Relaxed structures: Ti5Rh4Pt

Films of Ti5Rh4Pt with (110) faces were cut to different thicknesses. Each has the bulk's composition, and bare surfaces. The in-plane lattice was held at the bulk's, and all atoms relaxed.

The (110) surface of Ti5Rh4Pt (P4/mmm), 4.1 Å film, relaxed in r2SCAN:
20
Lattice="17.3621 0 0 0 4.139 0 0 0 15.0477" pbc="T T F"
Ti 0 2.07 6.435
Ti 3.35 2.07 6.442
Ti 14.012 2.07 6.442
Ti 6.759 2.07 6.515
Ti 10.603 2.07 6.515
Rh 1.683 0 6.617
Rh 5.035 0 6.633
Rh 12.327 0 6.633
Rh 15.679 0 6.617
Pt 8.681 0 6.667
Rh 1.683 2.07 8.43
Rh 5.035 2.07 8.415
Pt 8.681 2.07 8.381
Rh 12.327 2.07 8.415
Rh 15.679 2.07 8.43
Ti 6.759 0 8.532
Ti 10.603 0 8.532
Ti 0 0 8.613
Ti 3.35 0 8.605
Ti 14.012 0 8.605

The (110) surface of Ti5Rh4Pt (P4/mmm), 4.1 Å film, relaxed in PBEsol:
20
Lattice="17.3711 0 0 0 4.0952 0 0 0 15.0477" pbc="T T F"
Ti 0 2.048 6.434
Ti 3.344 2.048 6.446
Ti 14.028 2.048 6.446
Ti 6.76 2.048 6.534
Ti 10.611 2.048 6.534
Rh 1.669 0 6.621
Rh 5.005 0 6.636
Rh 12.366 0 6.636
Rh 15.702 0 6.621
Pt 8.686 0 6.674
Rh 1.669 2.048 8.427
Rh 5.005 2.048 8.412
Pt 8.686 2.048 8.374
Rh 12.366 2.048 8.412
Rh 15.702 2.048 8.427
Ti 6.76 0 8.514
Ti 10.611 0 8.514
Ti 0 0 8.613
Ti 3.344 0 8.601
Ti 14.028 0 8.601

The (110) surface of Ti5Rh4Pt (P4/mmm), 6.1 Å film, relaxed in r2SCAN:
30
Lattice="17.3621 0 0 0 4.139 0 0 0 17.0953" pbc="T T F"
Ti 0 2.07 6.225
Ti 3.273 2.07 6.258
Ti 14.089 2.07 6.258
Rh 1.612 0 6.539
Rh 15.751 0 6.539
Rh 4.898 0 6.628
Rh 12.464 0 6.628
Pt 8.681 0 6.7
Ti 6.56 2.07 6.688
Ti 10.802 2.07 6.688
Ti 0 0 8.548
Ti 3.216 0 8.548
Ti 6.818 0 8.548
Ti 10.544 0 8.548
Ti 14.146 0 8.548
Rh 1.54 2.07 8.548
Rh 4.641 2.07 8.548
Pt 8.681 2.07 8.548
Rh 12.721 2.07 8.548
Rh 15.822 2.07 8.548
Pt 8.681 0 10.395
Ti 6.56 2.07 10.407
Ti 10.802 2.07 10.407
Rh 4.898 0 10.467
Rh 12.464 0 10.467
Rh 1.612 0 10.556
Rh 15.751 0 10.556
Ti 3.273 2.07 10.838
Ti 14.089 2.07 10.838
Ti 0 2.07 10.871

The (110) surface of Ti5Rh4Pt (P4/mmm), 6.1 Å film, relaxed in PBEsol:
30
Lattice="17.3711 0 0 0 4.0952 0 0 0 17.0953" pbc="T T F"
Ti 0 2.048 6.237
Ti 3.268 2.048 6.279
Ti 14.103 2.048 6.279
Rh 1.606 0 6.547
Rh 15.765 0 6.547
Rh 4.88 0 6.636
Rh 12.491 0 6.636
Pt 8.686 0 6.726
Ti 6.56 2.048 6.708
Ti 10.811 2.048 6.708
Ti 0 0 8.548
Ti 3.21 0 8.548
Ti 6.805 0 8.548
Ti 10.566 0 8.548
Ti 14.161 0 8.548
Rh 1.547 2.048 8.548
Rh 4.663 2.048 8.548
Pt 8.686 2.048 8.548
Rh 12.708 2.048 8.548
Rh 15.824 2.048 8.548
Pt 8.686 0 10.369
Ti 6.56 2.048 10.387
Ti 10.811 2.048 10.387
Rh 1.606 0 10.548
Rh 4.88 0 10.459
Rh 12.491 0 10.459
Rh 15.765 0 10.548
Ti 3.268 2.048 10.817
Ti 14.103 2.048 10.817
Ti 0 2.048 10.858

The (110) surface of Ti5Rh4Pt (P4/mmm), 8.2 Å film, relaxed in r2SCAN:
40
Lattice="17.3621 0 0 0 4.139 0 0 0 19.143" pbc="T T F"
Ti 3.379 2.07 6.239
Ti 13.983 2.07 6.239
Ti 6.822 2.07 6.384
Ti 10.54 2.07 6.384
Rh 1.732 0 6.598
Rh 5.126 0 6.557
Rh 12.236 0 6.557
Rh 15.63 0 6.598
Ti 0 2.07 6.615
Pt 8.681 0 6.706
Ti 3.457 0 8.444
Ti 13.905 0 8.444
Ti 6.791 0 8.514
Ti 10.571 0 8.514
Rh 1.956 2.07 8.537
Rh 5.08 2.07 8.506
Rh 12.282 2.07 8.506
Rh 15.406 2.07 8.537
Ti 0 0 8.638
Pt 8.681 2.07 8.609
Pt 8.681 0 10.534
Ti 0 2.07 10.505
Rh 1.956 0 10.606
Rh 5.08 0 10.637
Rh 12.282 0 10.637
Rh 15.406 0 10.606
Ti 6.791 2.07 10.629
Ti 10.571 2.07 10.629
Ti 3.457 2.07 10.699
Ti 13.905 2.07 10.699
Pt 8.681 2.07 12.437
Ti 0 0 12.528
Rh 1.732 2.07 12.545
Rh 15.63 2.07 12.545
Rh 5.126 2.07 12.586
Rh 12.236 2.07 12.586
Ti 6.822 0 12.759
Ti 10.54 0 12.759
Ti 3.379 0 12.904
Ti 13.983 0 12.904

The (110) surface of Ti5Rh4Pt (P4/mmm), 8.2 Å film, relaxed in PBEsol:
40
Lattice="17.3711 0 0 0 4.0952 0 0 0 19.143" pbc="T T F"
Ti 3.386 2.048 6.269
Ti 13.985 2.048 6.269
Ti 6.825 2.048 6.47
Ti 10.546 2.048 6.47
Rh 1.736 0 6.605
Rh 5.1 0 6.573
Rh 12.271 0 6.573
Rh 15.636 0 6.605
Ti 0 2.048 6.649
Pt 8.686 0 6.739
Ti 3.444 0 8.457
Ti 13.927 0 8.457
Rh 1.926 2.048 8.543
Rh 5.035 2.048 8.512
Rh 12.336 2.048 8.512
Rh 15.445 2.048 8.543
Ti 0 0 8.642
Ti 6.783 0 8.55
Ti 10.588 0 8.55
Pt 8.686 2.048 8.614
Pt 8.686 0 10.529
Ti 0 2.048 10.501
Rh 1.926 0 10.6
Rh 5.035 0 10.631
Rh 12.336 0 10.631
Rh 15.445 0 10.6
Ti 6.783 2.048 10.593
Ti 10.588 2.048 10.593
Ti 3.444 2.048 10.686
Ti 13.927 2.048 10.686
Pt 8.686 2.048 12.404
Ti 0 0 12.494
Rh 1.736 2.048 12.538
Rh 15.636 2.048 12.538
Rh 5.1 2.048 12.57
Rh 12.271 2.048 12.57
Ti 6.825 0 12.673
Ti 10.546 0 12.673
Ti 3.386 0 12.874
Ti 13.985 0 12.874
